Relaxed structures: Ti2O3

Films of Ti2O3 with (10-11) faces were cut to different thicknesses. Each has the bulk's composition, and bare surfaces. The in-plane lattice was held at the bulk's, and all atoms relaxed.

The (10-11) surface of Ti2O3 (R-3c), 4.2 Å film, relaxed in PBEsol (VASP):
10
Lattice="5.4692 0.0003 0 -2.3265 4.4758 0 0 0 16.6533" pbc="T T F"
O 4.056 0.201 6.615
Ti 2.555 1.168 7.126
O 0.784 1.905 7.286
Ti -0.04 0.146 7.811
O 3.473 2.733 7.898
O 1.996 0.11 8.755
Ti 0.04 2.697 8.843
O 4.686 0.938 9.367
Ti 2.914 1.674 9.528
O 1.414 2.642 10.038

The (10-11) surface of Ti2O3 (R-3c), 6.3 Å film, relaxed in PBEsol (VASP):
15
Lattice="5.4692 0.0003 0 -2.3265 4.4758 0 0 0 18.7371" pbc="T T F"
O 3.787 0.127 6.503
O 0.584 1.755 7.211
Ti 2.376 1.041 7.272
Ti 5.216 0.055 7.639
O 3.252 2.625 8.022
Ti -0.331 2.775 8.685
O 2.142 0.219 8.943
O 4.77 0.847 9.369
O 1.325 2.636 9.794
Ti 2.98 1.653 10.052
O -1.282 3.111 10.715
Ti 5.162 0.027 11.098
O 3.289 0.318 11.526
Ti 0.518 2.918 11.465
O 0.455 1.238 12.234
